Relaxed structures from a DFT study of Ru on C's site in C (Fd-3m)

They can include metastable forms and reference structures, such as a clean host or a free molecule. Learned potentials proposed many of the starting structures, and made any amorphous part.

A periodic cell (C279Ru, charge +1, atomic moments summing to 0.9 μB), relaxed in r2SCAN:
280
Lattice="0 -7.1195 10.6792 -7.1195 -10.6792 0 10.6792 0 -7.1195" pbc="T T T"
Ru 4.003 -10.235 -6.674
C 9.299 -1.387 -6.688
C 4.894 -7.543 -5.785
C 6.677 -5.778 -5.784
C 8.452 -4.01 -5.784
C 8.442 -0.447 -5.788
C 2.957 -9.172 -5.627
C 2.186 -10.224 -4.857
C 5.784 -6.665 -4.893
C 7.564 -4.894 -4.892
C 5.782 -3.115 -4.893
C 9.343 -3.123 -4.892
C 7.56 -1.337 -4.894
C 3.989 -8.402 -4.85
C 3.117 -11.124 -3.993
C 1.304 -9.338 -3.974
C 4.89 -9.341 -3.993
C 6.673 -7.563 -4.006
C 3.109 -7.524 -3.969
C 4.894 -5.775 -4.001
C 6.675 -4.002 -4.004
C 4.894 -2.225 -4.003
C 8.456 -2.225 -4.006
C 6.671 -0.445 -4.003
C 2.224 -12.015 -3.111
C 0.43 -10.234 -3.099
C 4.003 -10.232 -3.109
C 5.783 -8.451 -3.112
C 2.217 -8.444 -3.099
C 0.443 -6.671 -3.113
C 4.002 -6.653 -3.097
C 7.562 -6.674 -3.116
C 2.224 -4.89 -3.111
C 5.784 -4.89 -3.113
C 4.004 -3.113 -3.113
C 7.565 -3.114 -3.115
C 5.785 -1.337 -3.114
C 3.115 -12.907 -2.221
C -2.22 -11.124 -2.226
C 1.332 -11.123 -2.22
C 4.896 -11.123 -2.223
C -0.451 -9.342 -2.216
C 3.111 -9.34 -2.22
C 1.331 -7.558 -2.216
C 4.892 -7.559 -2.221
C -0.444 -5.783 -2.225
C 3.115 -5.774 -2.214
C 6.673 -5.783 -2.226
C 1.336 -4.008 -2.225
C 4.896 -4.002 -2.222
C 8.454 -4.005 -2.226
C 3.115 -2.224 -2.222
C 6.676 -2.225 -2.225
C 2.223 -13.794 -1.335
C 0.444 -12.015 -1.333
C 4.003 -12.009 -1.338
C -1.336 -10.234 -1.331
C 2.222 -10.232 -1.332
C 5.783 -10.232 -1.335
C 0.442 -8.451 -1.329
C 4.002 -8.452 -1.333
C 7.561 -8.454 -1.339
C -3.101 -8.445 -1.34
C -1.331 -6.67 -1.335
C 2.223 -6.671 -1.329
C 5.781 -6.673 -1.338
C 0.446 -4.897 -1.334
C 4.006 -4.891 -1.329
C 7.564 -4.894 -1.338
C 2.227 -3.121 -1.334
C 5.788 -3.115 -1.335
C 4.01 -1.337 -1.334
C 4.895 -12.894 -0.455
C 6.666 -7.565 -0.453
C 8.452 -5.785 -0.451
C 3.115 -14.681 -0.45
C 1.335 -12.904 -0.444
C -3.991 -11.125 -0.441
C -0.444 -11.124 -0.443
C 3.113 -11.121 -0.446
C -2.221 -9.341 -0.444
C 1.334 -9.342 -0.443
C 4.891 -9.343 -0.446
C -0.444 -7.562 -0.442
C 3.114 -7.563 -0.442
C -3.97 -7.525 -0.449
C -2.216 -5.775 -0.445
C 1.336 -5.785 -0.441
C 4.895 -5.785 -0.444
C -0.444 -4.01 -0.446
C 3.12 -4.009 -0.441
C 6.677 -4.006 -0.445
C 1.336 -2.243 -0.443
C 4.902 -2.228 -0.443
C 0.446 -13.795 0.445
C 4.005 -13.774 0.426
C -1.331 -12.015 0.446
C 2.222 -12.01 0.443
C 5.783 -12.009 0.44
C -3.108 -10.234 0.447
C 0.444 -10.232 0.446
C 4.002 -10.233 0.443
C -1.333 -8.451 0.447
C 2.224 -8.453 0.447
C 5.779 -8.456 0.441
C -4.851 -8.403 0.431
C -3.098 -6.655 0.444
C 0.445 -6.674 0.448
C 4.004 -6.676 0.446
C 7.55 -6.677 0.428
C -1.331 -4.893 0.446
C 2.227 -4.899 0.448
C 5.789 -4.9 0.445
C 9.343 -4.894 0.44
C 0.447 -3.126 0.447
C 4.024 -3.133 0.449
C 2.27 -1.384 0.461
C 1.336 -14.684 1.335
C -3.968 -12.943 1.342
C -0.442 -12.905 1.335
C 3.113 -12.896 1.329
C -2.218 -11.126 1.338
C 1.334 -11.121 1.334
C 4.891 -11.122 1.332
C -3.993 -9.342 1.332
C -0.443 -9.342 1.336
C 3.114 -9.343 1.334
C 6.665 -9.349 1.329
C -2.22 -7.559 1.336
C 1.335 -7.564 1.336
C 4.893 -7.566 1.334
C 8.425 -7.572 1.304
C -0.443 -5.785 1.337
C 3.117 -5.788 1.337
C 6.673 -5.789 1.332
C 10.237 -5.785 1.322
C 1.339 -4.013 1.34
C 4.906 -4.016 1.336
C -0.444 -2.245 1.336
C -5.626 -11.296 1.494
C 4.019 -15.523 2.178
C -1.331 -13.798 2.225
C 2.222 -13.785 2.221
C -3.1 -12.022 2.232
C 0.444 -12.011 2.223
C 4.002 -12.009 2.222
C -1.333 -10.232 2.226
C 2.223 -10.232 2.224
C 5.778 -10.237 2.222
C -3.111 -8.451 2.226
C 0.446 -8.453 2.226
C 4.003 -8.455 2.224
C 7.549 -8.465 2.217
C -1.333 -6.674 2.227
C 2.225 -6.677 2.226
C 5.783 -6.678 2.223
C 9.306 -6.686 2.186
C 0.446 -4.9 2.228
C 4.009 -4.902 2.227
C 7.562 -4.895 2.223
C 2.234 -3.135 2.235
C -6.66 -12.065 2.271
C -4.857 -10.244 2.263
C 1.324 -16.464 3.117
C -0.447 -14.683 3.114
C 3.114 -14.664 3.113
C -2.217 -12.908 3.118
C 1.331 -12.896 3.113
C 4.893 -12.897 3.111
C -3.974 -11.129 3.145
C -0.444 -11.122 3.114
C 3.113 -11.121 3.113
C 6.664 -11.132 3.113
C 8.419 -9.383 3.11
C -2.22 -9.343 3.117
C 1.335 -9.343 3.114
C 4.892 -9.345 3.113
C -0.443 -7.564 3.116
C 3.115 -7.566 3.115
C 6.67 -7.569 3.112
C -2.226 -5.786 3.116
C 1.337 -5.789 3.117
C 4.896 -5.789 3.115
C -0.444 -4.013 3.12
C 3.121 -4.016 3.12
C -5.779 -12.944 3.151
C -1.336 -15.575 4.003
C 2.18 -15.523 4.017
C -3.111 -13.797 4.006
C 0.428 -13.776 4.004
C 4.002 -13.782 4.004
C -4.888 -12.022 4.019
C -1.336 -12.01 4.006
C 2.222 -12.009 4.003
C 5.779 -12.014 4.004
C 7.545 -10.254 4.004
C -3.102 -10.233 4.018
C 0.445 -10.233 4.004
C 4.003 -10.234 4.003
C -1.333 -8.453 4.005
C 2.225 -8.455 4.004
C 5.781 -8.457 4.004
C 0.446 -6.677 4.005
C 4.006 -6.678 4.005
C 7.558 -6.676 4.003
C -1.336 -4.898 4.006
C 2.227 -4.902 4.009
C 0.446 -3.135 4.023
C -0.447 -16.462 4.894
C -2.223 -14.685 4.893
C 1.301 -14.645 4.899
C -3.999 -12.908 4.9
C -0.453 -12.896 4.893
C 3.111 -12.894 4.897
C -2.219 -11.123 4.9
C 1.334 -11.122 4.893
C 4.893 -11.122 4.895
C -4.005 -9.343 4.896
C -0.444 -9.344 4.893
C 3.115 -9.345 4.893
C 6.669 -9.348 4.894
C -2.226 -7.565 4.892
C 1.337 -7.566 4.893
C 4.895 -7.567 4.894
C -0.445 -5.788 4.894
C 3.117 -5.789 4.895
C 1.337 -4.016 4.904
C -3.111 -15.575 5.781
C 0.431 -15.565 5.79
C -4.892 -13.795 5.784
C -1.338 -13.792 5.784
C 2.216 -13.774 5.792
C -3.113 -12.014 5.787
C 0.442 -12.013 5.78
C 4.003 -12.008 5.786
C -1.333 -10.236 5.783
C 2.225 -10.234 5.782
C 0.446 -8.456 5.781
C 4.005 -8.456 5.783
C -1.336 -6.676 5.781
C 2.227 -6.678 5.783
C 5.786 -6.676 5.782
C 0.445 -4.9 5.787
C -2.217 -16.463 6.667
C -3.999 -14.682 6.668
C -0.45 -14.678 6.678
C -2.225 -12.904 6.674
C 1.331 -12.894 6.679
C -4.006 -11.123 6.672
C -0.445 -11.132 6.666
C 3.114 -11.121 6.676
C -2.229 -9.348 6.666
C 1.336 -9.348 6.669
C -0.447 -7.568 6.668
C 3.118 -7.566 6.67
C 1.338 -5.786 6.671
C 0.444 -10.252 7.547
C -1.341 -8.464 7.549
C -3.1 -17.354 7.551
C -4.887 -15.567 7.55
C -1.335 -15.571 7.565
C -3.114 -13.792 7.563
C -1.336 -12.018 7.561
C -3.118 -10.236 7.56
C 2.226 -8.457 7.561
C 0.445 -6.677 7.558
C -3.973 -16.458 8.424
C -5.781 -14.645 8.417
C -4.003 -12.896 8.448
C -2.228 -11.131 8.448
C -0.449 -9.383 8.419
C 1.332 -7.566 8.442
C -2.218 -14.678 8.452
C -4.858 -17.343 9.308
C -4.889 -13.776 9.335
C -3.116 -12.014 9.341
C -1.343 -10.252 9.336
C 0.431 -8.506 9.299
C -5.628 -16.29 10.076
C -0.602 -7.738 10.076

A periodic cell (C127Ru, charge +1, net moment 1 μB), relaxed in HSE06:
128
Lattice="7.1195 -7.1195 0 7.1195 0 7.1195 0 -7.1195 7.1195" pbc="T T T"
C 4.87 -3.975 1.337
C 3.138 -2.249 1.337
C 6.519 -5.606 1.494
C 1.485 -0.604 1.479
C 3.996 -4.891 2.227
C 2.227 -3.125 2.229
C 7.579 -8.499 2.264
C 5.752 -6.668 2.258
C 6.681 -7.565 3.125
C 4.874 -5.782 3.136
C 8.453 -5.785 3.125
C 3.115 -4.006 3.115
C 6.671 -3.977 3.139
C 1.336 -2.25 3.137
C 4.895 -2.222 3.114
C 3.135 -0.448 3.134
C 7.566 -10.234 4.005
C 5.784 -8.454 4.007
C 9.345 -8.458 4.012
C 4.003 -6.675 4.005
C 7.564 -6.674 4.01
C 2.226 -4.891 3.998
C 5.781 -4.892 4.013
C 4.004 -3.115 4.005
C 6.677 -9.342 4.895
C 4.897 -7.563 4.896
C 8.457 -7.564 4.898
C 3.135 -5.781 4.876
C 6.675 -5.785 4.898
C 10.235 -5.785 4.896
C 1.336 -3.979 4.872
C 4.895 -4.007 4.895
C 8.456 -4.007 4.896
C 6.671 -2.252 4.87
C 3.115 -2.223 4.895
C 4.874 -0.447 4.873
C 7.579 -11.968 5.746
C 5.783 -10.228 5.783
C 9.346 -10.223 5.781
C 4.007 -8.454 5.784
C 7.564 -8.451 5.785
C 11.115 -8.458 5.782
C 2.256 -6.667 5.754
C 5.785 -6.675 5.785
C 9.343 -6.674 5.785
C 4.012 -4.892 5.782
C 7.564 -4.897 5.785
C 5.78 -3.127 5.782
C 1.485 -5.625 6.53
C 6.519 -0.623 6.516
C 6.677 -11.105 6.674
C 4.896 -9.341 6.675
C 8.457 -9.337 6.674
C 3.126 -7.564 6.678
C 6.676 -7.563 6.675
C 10.232 -7.564 6.674
C 4.899 -5.785 6.674
C 8.455 -5.786 6.675
C 12.005 -5.784 6.679
C 3.138 -3.98 6.672
C 6.675 -4.012 6.674
C 10.235 -4.007 6.676
C 4.87 -2.254 6.673
C 8.456 -2.242 6.676
Ru 7.536 -13.794 7.565
C 5.744 -11.965 7.574
C 9.382 -11.972 7.554
C 4.003 -10.233 7.565
C 7.564 -10.222 7.564
C 11.122 -10.236 7.564
C 2.263 -8.496 7.575
C 5.785 -8.451 7.564
C 9.343 -8.451 7.565
C 12.864 -8.503 7.554
C 4.01 -6.674 7.564
C 7.564 -6.674 7.564
C 11.118 -6.674 7.564
C 5.785 -4.898 7.565
C 9.343 -4.897 7.564
C 7.564 -3.126 7.565
C 12.005 -7.564 8.45
C 8.457 -11.106 8.453
C 6.675 -9.337 8.455
C 10.235 -9.342 8.454
C 4.899 -7.564 8.455
C 8.455 -7.563 8.454
C 3.126 -5.785 8.451
C 6.676 -5.786 8.454
C 10.232 -5.784 8.455
C 4.896 -4.008 8.454
C 8.457 -4.011 8.455
C 6.677 -2.244 8.455
C 11.126 -12.014 9.345
C 5.78 -10.221 9.347
C 9.345 -10.228 9.345
C 12.902 -10.24 9.346
C 4.012 -8.457 9.347
C 7.564 -8.451 9.344
C 11.122 -8.455 9.345
C 5.785 -6.674 9.344
C 9.343 -6.675 9.344
C 7.564 -4.897 9.344
C 9.376 -13.801 9.375
C 7.558 -11.97 9.382
C 10.235 -11.124 10.234
C 8.456 -9.341 10.234
C 12.016 -9.344 10.234
C 6.675 -7.564 10.231
C 10.235 -7.563 10.233
C 4.897 -5.785 10.233
C 8.456 -5.784 10.232
C 6.677 -4.007 10.234
C 11.123 -13.794 11.124
C 9.345 -12.014 11.127
C 12.903 -12.014 11.122
C 7.565 -10.234 11.124
C 11.124 -10.234 11.124
C 5.781 -8.457 11.116
C 9.345 -8.454 11.122
C 7.564 -6.674 11.119
C 12.016 -11.124 12.015
C 10.235 -9.344 12.015
C 8.453 -7.563 12.004
C 6.681 -5.784 12.004
C 12.872 -13.801 12.871
C 11.122 -12.013 12.904
C 9.345 -10.24 12.903
C 7.558 -8.499 12.866

A periodic cell (C127Ru), relaxed in HSE06:
128
Lattice="7.1195 -7.1195 0 7.1195 0 7.1195 0 -7.1195 7.1195" pbc="T T T"
C 4.871 -3.98 1.334
C 3.139 -2.247 1.335
C 6.521 -5.63 1.489
C 1.485 -0.593 1.484
C 3.996 -4.891 2.228
C 2.227 -3.123 2.228
C 7.584 -8.494 2.265
C 5.745 -6.659 2.264
C 6.679 -7.563 3.124
C 4.871 -5.786 3.14
C 8.454 -5.788 3.123
C 3.115 -4.005 3.114
C 6.675 -3.981 3.139
C 1.333 -2.248 3.139
C 4.897 -2.223 3.113
C 3.139 -0.444 3.138
C 7.567 -10.234 4.005
C 5.784 -8.454 4.007
C 9.346 -8.458 4.013
C 4.003 -6.672 4.005
C 7.564 -6.674 4.01
C 2.227 -4.891 3.997
C 5.78 -4.892 4.013
C 4.004 -3.114 4.005
C 6.676 -9.343 4.895
C 4.896 -7.564 4.896
C 8.456 -7.565 4.898
C 3.139 -5.785 4.872
C 6.675 -5.784 4.898
C 10.235 -5.785 4.896
C 1.334 -3.981 4.871
C 4.897 -4.006 4.896
C 8.455 -4.005 4.896
C 3.115 -2.224 4.895
C 6.675 -2.248 4.871
C 4.871 -0.443 4.87
C 7.584 -11.974 5.744
C 2.262 -6.657 5.747
C 5.785 -10.232 5.785
C 9.346 -10.226 5.781
C 4.006 -8.454 5.785
C 7.564 -8.453 5.786
C 11.115 -8.457 5.782
C 5.785 -6.675 5.786
C 9.343 -6.674 5.786
C 4.012 -4.891 5.782
C 7.564 -4.895 5.786
C 5.781 -3.123 5.782
C 1.485 -5.636 6.526
C 6.521 -0.599 6.52
C 6.679 -11.115 6.676
C 4.897 -9.343 6.675
C 8.456 -9.341 6.674
C 3.124 -7.562 6.677
C 6.676 -7.564 6.675
C 10.232 -7.565 6.674
C 4.899 -5.784 6.674
C 8.455 -5.785 6.675
C 12.007 -5.787 6.677
C 3.139 -3.982 6.674
C 6.675 -4.008 6.674
C 10.235 -4.005 6.675
C 4.872 -2.249 6.675
C 8.454 -2.232 6.678
C 9.381 -11.977 7.548
C 12.865 -8.493 7.55
Ru 7.552 -13.794 7.564
C 5.746 -11.975 7.579
C 4.003 -10.234 7.567
C 7.564 -10.229 7.564
C 11.123 -10.234 7.562
C 2.262 -8.491 7.581
C 5.785 -8.453 7.564
C 9.343 -8.453 7.565
C 4.008 -6.674 7.565
C 7.564 -6.674 7.564
C 11.119 -6.675 7.565
C 5.785 -4.896 7.565
C 9.343 -4.895 7.564
C 7.564 -3.119 7.565
C 8.454 -11.116 8.451
C 6.675 -9.341 8.455
C 10.235 -9.343 8.454
C 4.899 -7.565 8.455
C 8.455 -7.564 8.454
C 12.007 -7.562 8.453
C 3.124 -5.787 8.452
C 6.676 -5.785 8.454
C 10.232 -5.784 8.455
C 4.896 -4.005 8.454
C 8.456 -4.008 8.455
C 6.679 -2.233 8.454
C 11.126 -12.014 9.344
C 5.78 -10.225 9.347
C 9.343 -10.232 9.344
C 12.904 -10.236 9.344
C 4.012 -8.457 9.347
C 7.564 -8.453 9.343
C 11.121 -8.454 9.344
C 5.785 -6.674 9.343
C 9.343 -6.675 9.343
C 7.564 -4.896 9.343
C 9.382 -13.812 9.382
C 7.551 -11.977 9.381
C 10.234 -11.125 10.233
C 8.455 -9.343 10.233
C 12.016 -9.343 10.234
C 6.675 -7.565 10.231
C 10.235 -7.564 10.234
C 4.896 -5.785 10.233
C 8.456 -5.784 10.231
C 6.676 -4.005 10.234
C 11.123 -13.796 11.124
C 9.343 -12.015 11.126
C 12.904 -12.014 11.122
C 7.562 -10.234 11.124
C 11.123 -10.234 11.124
C 5.78 -8.457 11.115
C 9.343 -8.453 11.122
C 7.564 -6.674 11.12
C 12.016 -11.125 12.015
C 10.235 -9.343 12.015
C 8.454 -7.561 12.006
C 6.679 -5.786 12.005
C 12.864 -13.809 12.864
C 11.121 -12.015 12.905
C 9.343 -10.236 12.905
C 7.551 -8.491 12.868

A periodic cell (C127Ru, charge -1, net moment 1 μB), relaxed in HSE06:
128
Lattice="7.1195 -7.1195 0 7.1195 0 7.1195 0 -7.1195 7.1195" pbc="T T T"
C 4.877 -3.986 1.329
C 3.137 -2.247 1.331
C 6.54 -5.672 1.471
C 1.451 -0.601 1.49
C 4 -4.893 2.224
C 2.226 -3.122 2.226
C 7.58 -8.493 2.261
C 5.754 -6.661 2.255
C 6.677 -7.566 3.119
C 4.878 -5.79 3.131
C 8.453 -5.79 3.121
C 3.116 -4.005 3.108
C 6.678 -3.985 3.133
C 1.329 -2.247 3.135
C 4.898 -2.224 3.111
C 3.137 -0.443 3.135
C 7.57 -10.226 3.994
C 5.784 -8.454 4.006
C 9.345 -8.458 4.01
C 4.011 -6.671 3.994
C 7.562 -6.676 4.007
C 2.228 -4.888 3.989
C 5.782 -4.893 4.008
C 4.005 -3.114 4.002
C 6.676 -9.344 4.892
C 4.895 -7.564 4.893
C 8.456 -7.565 4.895
C 3.15 -5.787 4.857
C 6.675 -5.785 4.895
C 10.236 -5.785 4.894
C 1.331 -3.966 4.854
C 4.9 -4.005 4.893
C 8.455 -4.006 4.894
C 3.116 -2.221 4.893
C 6.678 -2.245 4.873
C 4.877 -0.441 4.873
C 7.584 -11.961 5.728
C 2.272 -6.652 5.728
C 5.785 -10.232 5.784
C 9.347 -10.221 5.776
C 4.003 -8.453 5.785
C 7.563 -8.453 5.784
C 11.119 -8.456 5.781
C 5.784 -6.675 5.784
C 9.343 -6.675 5.784
C 4.015 -4.89 5.777
C 7.564 -4.896 5.784
C 5.782 -3.12 5.781
C 1.555 -5.547 6.431
C 6.542 -0.58 6.559
C 6.679 -11.12 6.671
C 4.895 -9.344 6.672
C 8.456 -9.34 6.672
C 3.116 -7.56 6.674
C 6.675 -7.564 6.673
C 10.234 -7.564 6.673
C 4.898 -5.784 6.672
C 8.455 -5.785 6.673
C 12.012 -5.789 6.676
C 3.149 -3.97 6.674
C 6.675 -4.007 6.673
C 10.235 -4.006 6.673
C 4.879 -2.243 6.678
C 8.453 -2.232 6.677
Ru 7.665 -13.722 7.493
C 9.391 -11.961 7.54
C 12.875 -8.485 7.549
C 5.754 -11.988 7.582
C 4.005 -10.236 7.566
C 7.564 -10.232 7.561
C 11.131 -10.226 7.558
C 2.251 -8.492 7.588
C 5.784 -8.454 7.562
C 9.343 -8.453 7.562
C 4.003 -6.674 7.561
C 7.563 -6.675 7.562
C 11.122 -6.676 7.563
C 5.784 -4.896 7.562
C 9.343 -4.896 7.562
C 7.562 -3.118 7.564
C 8.455 -11.12 8.448
C 3.116 -5.787 8.448
C 6.676 -9.343 8.451
C 10.236 -9.343 8.452
C 4.896 -7.564 8.452
C 8.456 -7.564 8.452
C 12.013 -7.563 8.451
C 6.675 -5.785 8.452
C 10.234 -5.785 8.452
C 4.895 -4.005 8.452
C 8.456 -4.007 8.452
C 6.677 -2.231 8.453
C 11.122 -12.017 9.34
C 5.782 -10.228 9.344
C 9.341 -10.233 9.341
C 12.904 -10.238 9.341
C 4.011 -8.457 9.345
C 7.564 -8.454 9.341
C 11.122 -8.453 9.341
C 5.784 -6.674 9.341
C 9.343 -6.675 9.341
C 7.563 -4.896 9.341
C 9.371 -13.82 9.382
C 7.546 -11.988 9.375
C 10.233 -11.126 10.231
C 8.456 -9.344 10.231
C 12.015 -9.345 10.232
C 6.675 -7.564 10.23
C 10.236 -7.564 10.23
C 4.895 -5.784 10.231
C 8.456 -5.784 10.227
C 6.676 -4.004 10.231
C 11.125 -13.798 11.123
C 9.342 -12.016 11.124
C 12.904 -12.016 11.119
C 7.561 -10.234 11.122
C 11.122 -10.235 11.123
C 5.782 -8.456 11.116
C 9.341 -8.453 11.12
C 7.564 -6.673 11.119
C 12.016 -11.125 12.013
C 10.233 -9.344 12.013
C 8.456 -7.56 12.006
C 6.679 -5.783 12.007
C 12.873 -13.814 12.875
C 11.124 -12.016 12.904
C 9.342 -10.236 12.904
C 7.547 -8.485 12.875

A periodic cell (C127Ru, charge -2), relaxed in HSE06:
128
Lattice="7.1195 -7.1195 0 7.1195 0 7.1195 0 -7.1195 7.1195" pbc="T T T"
C 4.877 -3.994 1.331
C 3.128 -2.247 1.332
C 6.562 -5.715 1.448
C 1.408 -0.569 1.458
C 5.758 -6.666 2.249
C 3.998 -4.897 2.226
C 2.221 -3.122 2.226
C 7.573 -8.485 2.252
C 6.672 -7.569 3.119
C 4.883 -5.798 3.126
C 8.448 -5.794 3.123
C 3.111 -4.011 3.111
C 6.676 -3.993 3.133
C 1.321 -2.239 3.126
C 4.893 -2.228 3.115
C 3.129 -0.444 3.134
C 7.567 -10.216 3.985
C 5.782 -8.457 4.009
C 9.341 -8.458 4.01
C 4.018 -6.677 3.985
C 7.559 -6.679 4.008
C 2.222 -4.895 3.991
C 5.779 -4.898 4.01
C 3.999 -3.119 4.006
C 6.674 -9.346 4.893
C 4.893 -7.569 4.893
C 8.451 -7.568 4.897
C 3.148 -5.8 4.857
C 6.672 -5.789 4.897
C 10.232 -5.788 4.897
C 1.322 -3.967 4.854
C 4.896 -4.011 4.898
C 8.452 -4.009 4.897
C 3.111 -2.223 4.898
C 6.676 -2.245 4.881
C 4.877 -0.444 4.881
C 7.56 -11.957 5.724
C 2.279 -6.683 5.721
C 5.781 -10.235 5.788
C 9.341 -10.223 5.782
C 4.002 -8.459 5.79
C 7.56 -8.457 5.787
C 11.117 -8.458 5.784
C 5.779 -6.678 5.787
C 9.34 -6.679 5.787
C 4.01 -4.896 5.782
C 7.559 -4.899 5.787
C 5.779 -3.122 5.785
C 1.655 -5.452 6.335
C 6.564 -0.557 6.601
C 6.67 -11.128 6.671
C 4.893 -9.348 6.673
C 8.451 -9.342 6.676
C 3.112 -7.571 6.673
C 6.671 -7.568 6.675
C 10.231 -7.568 6.677
C 4.894 -5.788 6.676
C 8.452 -5.788 6.676
C 12.008 -5.793 6.68
C 3.147 -3.971 6.687
C 6.672 -4.01 6.677
C 10.232 -4.009 6.676
C 4.883 -2.238 6.684
C 8.448 -2.234 6.681
Ru 7.757 -13.619 7.392
C 5.755 -12.003 7.588
C 9.399 -11.953 7.571
C 4.002 -10.239 7.57
C 7.56 -10.24 7.565
C 11.136 -10.218 7.564
C 2.236 -8.489 7.592
C 5.78 -8.458 7.565
C 9.339 -8.457 7.566
C 12.879 -8.48 7.553
C 3.997 -6.678 7.564
C 7.559 -6.678 7.566
C 11.119 -6.68 7.567
C 5.779 -4.899 7.566
C 9.34 -4.899 7.566
C 7.559 -3.12 7.567
C 8.455 -11.126 8.46
C 6.673 -9.349 8.455
C 10.235 -9.345 8.456
C 4.891 -7.567 8.454
C 8.452 -7.569 8.456
C 12.011 -7.568 8.455
C 3.112 -5.786 8.459
C 6.671 -5.788 8.456
C 10.231 -5.789 8.455
C 4.893 -4.006 8.456
C 8.451 -4.01 8.455
C 6.673 -2.231 8.456
C 11.122 -12.022 9.346
C 5.779 -10.234 9.347
C 9.337 -10.234 9.347
C 12.902 -10.24 9.344
C 4.005 -8.461 9.348
C 7.561 -8.458 9.346
C 11.118 -8.457 9.344
C 5.78 -6.678 9.345
C 9.339 -6.679 9.345
C 7.56 -4.899 9.345
C 9.357 -13.825 9.378
C 7.54 -12.002 9.373
C 10.23 -11.129 10.236
C 8.455 -9.348 10.235
C 12.012 -9.348 10.236
C 6.673 -7.568 10.236
C 10.235 -7.568 10.233
C 4.893 -5.786 10.235
C 8.451 -5.789 10.23
C 6.674 -4.005 10.233
C 11.121 -13.802 11.126
C 9.338 -12.021 11.127
C 12.901 -12.02 11.122
C 7.557 -10.238 11.126
C 11.118 -10.239 11.127
C 5.779 -8.46 11.121
C 9.337 -8.459 11.121
C 7.561 -6.678 11.127
C 12.012 -11.129 12.016
C 10.23 -9.349 12.016
C 8.456 -7.572 12.012
C 6.671 -5.784 12.014
C 12.874 -13.82 12.889
C 11.121 -12.021 12.909
C 9.338 -10.239 12.908
C 7.54 -8.484 12.89

A periodic cell (C127Ru, charge -4), relaxed in HSE06:
128
Lattice="7.1195 -7.1195 0 7.1195 0 7.1195 0 -7.1195 7.1195" pbc="T T T"
C 4.884 -3.99 1.335
C 3.144 -2.253 1.339
C 6.56 -5.678 1.459
C 1.5 -0.687 1.587
C 4.004 -4.894 2.228
C 2.224 -3.124 2.236
C 7.582 -8.502 2.277
C 5.769 -6.649 2.253
C 6.679 -7.565 3.123
C 4.881 -5.79 3.138
C 8.455 -5.786 3.129
C 3.117 -4.007 3.115
C 6.682 -3.982 3.137
C 4.901 -2.22 3.118
C 3.146 -0.436 3.148
C 1.328 -2.265 3.161
C 7.579 -10.23 4.008
C 9.344 -8.459 4.019
C 5.782 -8.449 4.017
C 4.013 -6.667 4.003
C 7.565 -6.675 4.012
C 2.224 -4.882 3.998
C 5.779 -4.889 4.013
C 4.008 -3.111 4.008
C 6.678 -9.341 4.901
C 4.894 -7.564 4.901
C 8.455 -7.561 4.9
C 3.146 -5.786 4.869
C 6.675 -5.784 4.9
C 10.24 -5.783 4.899
C 1.328 -3.957 4.856
C 4.901 -4.002 4.898
C 8.457 -4.002 4.897
C 3.118 -2.215 4.901
C 6.682 -2.24 4.88
C 4.881 -0.432 4.879
C 7.582 -11.958 5.74
C 2.246 -6.642 5.737
C 5.787 -10.231 5.792
C 9.344 -10.217 5.78
C 3.999 -8.449 5.797
C 7.566 -8.45 5.793
C 11.124 -8.448 5.788
C 5.779 -6.67 5.792
C 9.343 -6.672 5.789
C 4.011 -4.885 5.785
C 7.565 -4.893 5.79
C 5.781 -3.114 5.786
C 1.502 -5.534 6.429
C 6.56 -0.545 6.558
C 6.681 -11.122 6.677
C 4.894 -9.342 6.677
C 8.455 -9.335 6.678
C 3.096 -7.558 6.685
C 6.674 -7.562 6.678
C 10.24 -7.561 6.678
C 4.89 -5.781 6.678
C 8.454 -5.782 6.675
C 12.021 -5.787 6.68
C 3.144 -3.969 6.677
C 6.676 -4.003 6.679
C 10.242 -4.008 6.679
C 4.884 -2.232 6.682
C 8.454 -2.228 6.68
C 9.369 -11.953 7.536
C 12.892 -8.463 7.544
Ru 7.769 -13.789 7.567
C 5.772 -11.998 7.592
C 4.01 -10.242 7.575
C 7.562 -10.229 7.568
C 11.13 -10.219 7.561
C 2.249 -8.508 7.6
C 5.781 -8.45 7.569
C 9.345 -8.448 7.568
C 3.989 -6.67 7.569
C 7.562 -6.671 7.568
C 11.128 -6.67 7.568
C 5.781 -4.891 7.568
C 9.346 -4.893 7.568
C 7.562 -3.113 7.569
C 8.455 -11.114 8.457
C 6.676 -9.339 8.458
C 10.242 -9.334 8.457
C 4.89 -7.56 8.459
C 8.454 -7.559 8.462
C 12.021 -7.555 8.457
C 3.096 -5.782 8.452
C 6.674 -5.78 8.458
C 10.239 -5.78 8.459
C 4.894 -3.999 8.459
C 8.454 -4.007 8.458
C 6.681 -2.22 8.459
C 11.119 -12.011 9.34
C 9.339 -10.226 9.345
C 12.907 -10.23 9.344
C 7.565 -8.449 9.346
C 11.132 -8.443 9.343
C 5.779 -6.671 9.345
C 9.344 -6.67 9.348
C 7.565 -4.891 9.344
C 9.366 -13.819 9.399
C 7.543 -11.993 9.373
C 5.781 -10.227 9.351
C 4.011 -8.456 9.351
C 10.232 -11.12 10.237
C 8.457 -9.34 10.24
C 12.018 -9.339 10.241
C 6.675 -7.557 10.237
C 10.24 -7.558 10.238
C 4.894 -5.778 10.236
C 8.455 -5.78 10.235
C 6.678 -3.999 10.236
C 11.132 -13.794 11.133
C 9.336 -12.017 11.131
C 12.902 -12.012 11.12
C 7.57 -10.231 11.128
C 11.126 -10.231 11.128
C 5.779 -8.453 11.123
C 9.335 -8.444 11.125
C 7.565 -6.666 11.124
C 12.018 -11.122 12.015
C 10.232 -9.341 12.019
C 8.455 -7.555 12.007
C 6.68 -5.777 12.014
C 12.888 -13.812 12.883
C 11.132 -12.018 12.913
C 9.339 -10.235 12.911
C 7.543 -8.468 12.882
